Trigonal Hg2Be2S3Se from first principles

Hg2Be2S3Se was derived from Hg2Zn2S3Se (P3m1; itself made from ZnS by substitution) by replacing Zn by Be.

Method
Structure relaxed by r2SCAN in the program VASP. Relaxed separately: PBE (VASP) and the machine-learned potential SevenNet-l3i5.

Computing times, on virtual CPUs of a shared server
Method | k-points | One run
r2SCAN (VASP) | 7×7×2 | not given
r2SCAN (GPAW) | 7×7×2 | 2.9 min on 2 CPUs
PBE (VASP) | 7×7×2 | not given
SevenNet-l3i5 | n/a | under 1 s on 1 CPU
One run is the wall time to compute the 8-atom cell from scratch, at fixed geometry with those k-points, plus any analysis of its bands, orbitals and charges, which differs between methods.

Spin-orbit coupling is left out of the properties listed below, though the crystal holds Hg. The formation energy's elemental references include the S8 molecule.

Structure
The crystal is trigonal (P3m1). Its primitive cell in extended XYZ format, in Å:
8
Lattice="3.8152 0 0 -1.9076 3.3041 0 0 0 13.0732" pbc="T T T"
S 1.908 1.101 12.159
S 0 0 8.452
S 0 0 2.836
Be 0 2.203 3.456
Be 0 0 6.406
Se 0 2.203 5.672
Hg 1.908 1.101 9.696
Hg 0 0 0.348

Hg has 4 S at 2.46 to 2.54 Å.

Stability
At 0 K, PBE finds no imaginary vibration at the zone centre.

Properties
Band gap (eV): r2SCAN gives 0.78, PBE gives 0.45
Formation energy (eV/atom): r2SCAN gives −0.516, PBE gives −0.393, SevenNet-l3i5 gives −0.418
Volume per atom (Å³): r2SCAN gives 20.60, PBE gives 21.03, SevenNet-l3i5 gives 21.05
Bulk modulus (GPa): PBE gives 60, SevenNet-l3i5 gives 60
Harmonic-mean electron mass (m_e): r2SCAN gives 0.151, PBE gives 0.106
Harmonic-mean hole mass (m_e): r2SCAN gives 0.39, PBE gives 0.27

In r2SCAN the gap is direct; the valence edge is mainly S p; the conduction edge is mainly Hg s, S s and S p. mBJ in the program VASP has no result, as it failed a test of convergence.